Relaxed structures: Y4SnSbS2

In Y4SnSbS2, every Sb atom was replaced by As, W or Bi. Each began in the structure of Y4SnSbS2, and the atoms and the lattice relaxed within its symmetry.

Y4SnSbS2 (P2/m), relaxed in vdW-DF3-opt2 (Quantum ESPRESSO):
{"group": "P2/m", "cell": {"a": 7.171, "b": 4.107, "c": 7.172, "beta": 109.3}, "sites": [["S", "1e", 0.5, 0.5, 0], ["S", "1g", 0.5, 0, 0.5], ["Sb", "1f", 0, 0.5, 0.5], ["Sn", "1a", 0, 0, 0], ["Y", "2m", 0.2703, 0, 0.7589], ["Y", "2n", 0.2707, 0.5, 0.2567]]}

Y4SnSbS2 (P2/m), relaxed in r2SCAN+SOC (our DFT code):
{"group": "P2/m", "cell": {"a": 7.206, "b": 4.166, "c": 7.234, "beta": 109.48}, "sites": [["S", "1e", 0.5, 0.5, 0], ["S", "1g", 0.5, 0, 0.5], ["Sb", "1f", 0, 0.5, 0.5], ["Sn", "1a", 0, 0, 0], ["Y", "2m", 0.2663, 0, 0.7586], ["Y", "2n", 0.2656, 0.5, 0.2532]]}

Y4SnSbS2 (P2/m), relaxed in HSE03 (our DFT code):
{"group": "P2/m", "cell": {"a": 7.191, "b": 4.154, "c": 7.215, "beta": 109.51}, "sites": [["S", "1e", 0.5, 0.5, 0], ["S", "1g", 0.5, 0, 0.5], ["Sb", "1f", 0, 0.5, 0.5], ["Sn", "1a", 0, 0, 0], ["Y", "2m", 0.267, 0, 0.7583], ["Y", "2n", 0.2666, 0.5, 0.2538]]}

Y4SnSbS2 (P2/m), relaxed in WC (SIESTA):
{"group": "P2/m", "cell": {"a": 7.139, "b": 4.075, "c": 7.159, "beta": 109.18}, "sites": [["S", "1f", 0, 0.5, 0.5], ["S", "1g", 0.5, 0, 0.5], ["Sb", "1e", 0.5, 0.5, 0], ["Sn", "1a", 0, 0, 0], ["Y", "2m", 0.2411, 0, 0.7284], ["Y", "2n", 0.2579, 0.5, 0.2723]]}

Y4SnAsS2 (P2/m), relaxed in HSE03 (our DFT code):
{"group": "P2/m", "cell": {"a": 7.064, "b": 4.088, "c": 7.124, "beta": 109.62}, "sites": [["As", "1f", 0, 0.5, 0.5], ["S", "1e", 0.5, 0.5, 0], ["S", "1g", 0.5, 0, 0.5], ["Sn", "1a", 0, 0, 0], ["Y", "2m", 0.2531, 0, 0.7451], ["Y", "2n", 0.2605, 0.5, 0.2606]]}

Y4SnAsS2 (P2/m), relaxed in HSE06 (our DFT code):
{"group": "P2/m", "cell": {"a": 7.059, "b": 4.091, "c": 7.119, "beta": 109.65}, "sites": [["As", "1f", 0, 0.5, 0.5], ["S", "1e", 0.5, 0.5, 0], ["S", "1g", 0.5, 0, 0.5], ["Sn", "1a", 0, 0, 0], ["Y", "2m", 0.2528, 0, 0.7452], ["Y", "2n", 0.2599, 0.5, 0.2601]]}

Y4SnAsS2 (P2/m), relaxed in WC (SIESTA):
{"group": "P2/m", "cell": {"a": 7.013, "b": 4.019, "c": 7.07, "beta": 109.39}, "sites": [["As", "1f", 0, 0.5, 0.5], ["S", "1e", 0.5, 0.5, 0], ["S", "1g", 0.5, 0, 0.5], ["Sn", "1a", 0, 0, 0], ["Y", "2m", 0.2566, 0, 0.745], ["Y", "2n", 0.2654, 0.5, 0.2643]]}

Y4SnWS2 (P2/m), unstable to distortion according to a learned potential, relaxed in HSE03 (our DFT code):
{"group": "P2/m", "cell": {"a": 6.433, "b": 3.699, "c": 8.202, "beta": 104.93}, "sites": [["S", "1f", 0, 0.5, 0.5], ["S", "1g", 0.5, 0, 0.5], ["Sn", "1a", 0, 0, 0], ["W", "1e", 0.5, 0.5, 0], ["Y", "2m", 0.2468, 0, 0.7223], ["Y", "2n", 0.2683, 0.5, 0.2803]]}

Y4SnWS2 (P2/m), unstable to distortion according to a learned potential, relaxed in HSE06 (our DFT code):
{"group": "P2/m", "cell": {"a": 6.425, "b": 3.697, "c": 8.207, "beta": 104.95}, "sites": [["S", "1f", 0, 0.5, 0.5], ["S", "1g", 0.5, 0, 0.5], ["Sn", "1a", 0, 0, 0], ["W", "1e", 0.5, 0.5, 0], ["Y", "2m", 0.2469, 0, 0.7224], ["Y", "2n", 0.2676, 0.5, 0.2799]]}

Y4SnWS2 (P2/m), unstable to distortion according to a learned potential, relaxed in WC (SIESTA):
{"group": "P2/m", "cell": {"a": 6.39, "b": 3.624, "c": 8.14, "beta": 104.25}, "sites": [["S", "1f", 0, 0.5, 0.5], ["S", "1g", 0.5, 0, 0.5], ["Sn", "1a", 0, 0, 0], ["W", "1e", 0.5, 0.5, 0], ["Y", "2m", 0.2441, 0, 0.7197], ["Y", "2n", 0.2719, 0.5, 0.2816]]}

Y4SnBiS2 (P2/m), relaxed in vdW-DF3-opt2 (Quantum ESPRESSO):
{"group": "P2/m", "cell": {"a": 7.205, "b": 4.118, "c": 7.222, "beta": 109.19}, "sites": [["Bi", "1e", 0.5, 0.5, 0], ["S", "1f", 0, 0.5, 0.5], ["S", "1g", 0.5, 0, 0.5], ["Sn", "1a", 0, 0, 0], ["Y", "2m", 0.2358, 0, 0.7242], ["Y", "2n", 0.2548, 0.5, 0.2734]]}

Y4SnBiS2 (P2/m), relaxed in r2SCAN+SOC (our DFT code):
{"group": "P2/m", "cell": {"a": 7.237, "b": 4.178, "c": 7.269, "beta": 109.44}, "sites": [["Bi", "1f", 0, 0.5, 0.5], ["S", "1e", 0.5, 0.5, 0], ["S", "1g", 0.5, 0, 0.5], ["Sn", "1a", 0, 0, 0], ["Y", "2m", 0.2708, 0, 0.7634], ["Y", "2n", 0.2678, 0.5, 0.2513]]}

Y4SnBiS2 (P2/m), relaxed in HSE03 (our DFT code):
{"group": "P2/m", "cell": {"a": 7.227, "b": 4.167, "c": 7.257, "beta": 109.45}, "sites": [["Bi", "1f", 0, 0.5, 0.5], ["S", "1e", 0.5, 0.5, 0], ["S", "1g", 0.5, 0, 0.5], ["Sn", "1a", 0, 0, 0], ["Y", "2m", 0.2714, 0, 0.7633], ["Y", "2n", 0.2687, 0.5, 0.2518]]}

Y4SnBiS2 (P2/m), relaxed in HSE06 (our DFT code):
{"group": "P2/m", "cell": {"a": 7.215, "b": 4.173, "c": 7.257, "beta": 109.51}, "sites": [["Bi", "1f", 0, 0.5, 0.5], ["S", "1e", 0.5, 0.5, 0], ["S", "1g", 0.5, 0, 0.5], ["Sn", "1a", 0, 0, 0], ["Y", "2m", 0.2705, 0, 0.763], ["Y", "2n", 0.2677, 0.5, 0.2512]]}

Y4SnBiS2 (P2/m), relaxed in WC (SIESTA):
{"group": "P2/m", "cell": {"a": 7.166, "b": 4.076, "c": 7.225, "beta": 108.96}, "sites": [["Bi", "1e", 0.5, 0.5, 0], ["S", "1f", 0, 0.5, 0.5], ["S", "1g", 0.5, 0, 0.5], ["Sn", "1a", 0, 0, 0], ["Y", "2m", 0.2355, 0, 0.7223], ["Y", "2n", 0.2567, 0.5, 0.2759]]}

Y4SnAsS2 (P2/m), held on the lattice of Y4SnSbS2, relaxed in r2SCAN (our DFT code):
{"group": "P2/m", "cell": {"a": 7.208, "b": 4.166, "c": 7.235, "beta": 109.48}, "sites": [["As", "1f", 0, 0.5, 0.5], ["S", "1e", 0.5, 0.5, 0], ["S", "1g", 0.5, 0, 0.5], ["Sn", "1a", 0, 0, 0], ["Y", "2m", 0.25, 0, 0.7444], ["Y", "2n", 0.2574, 0.5, 0.2587]]}

Y4SnAsS2 (P2/m), held on the lattice of Y4SnSbS2, relaxed in HSE03 (our DFT code):
{"group": "P2/m", "cell": {"a": 7.19, "b": 4.154, "c": 7.215, "beta": 109.51}, "sites": [["As", "1f", 0, 0.5, 0.5], ["S", "1e", 0.5, 0.5, 0], ["S", "1g", 0.5, 0, 0.5], ["Sn", "1a", 0, 0, 0], ["Y", "2m", 0.2506, 0, 0.7444], ["Y", "2n", 0.2582, 0.5, 0.2591]]}

Y4SnAsS2 (P2/m), held on the lattice of Y4SnSbS2, relaxed in HSE06 (our DFT code):
{"group": "P2/m", "cell": {"a": 7.182, "b": 4.156, "c": 7.217, "beta": 109.54}, "sites": [["As", "1f", 0, 0.5, 0.5], ["S", "1e", 0.5, 0.5, 0], ["S", "1g", 0.5, 0, 0.5], ["Sn", "1a", 0, 0, 0], ["Y", "2m", 0.2503, 0, 0.7446], ["Y", "2n", 0.2576, 0.5, 0.2587]]}

Y4SnAsS2 (P2/m), held on the lattice of Y4SnSbS2, relaxed in WC (SIESTA):
{"group": "P2/m", "cell": {"a": 7.139, "b": 4.075, "c": 7.159, "beta": 109.18}, "sites": [["As", "1e", 0.5, 0.5, 0], ["S", "1f", 0, 0.5, 0.5], ["S", "1g", 0.5, 0, 0.5], ["Sn", "1a", 0, 0, 0], ["Y", "2m", 0.2555, 0, 0.7458], ["Y", "2n", 0.2629, 0.5, 0.2636]]}
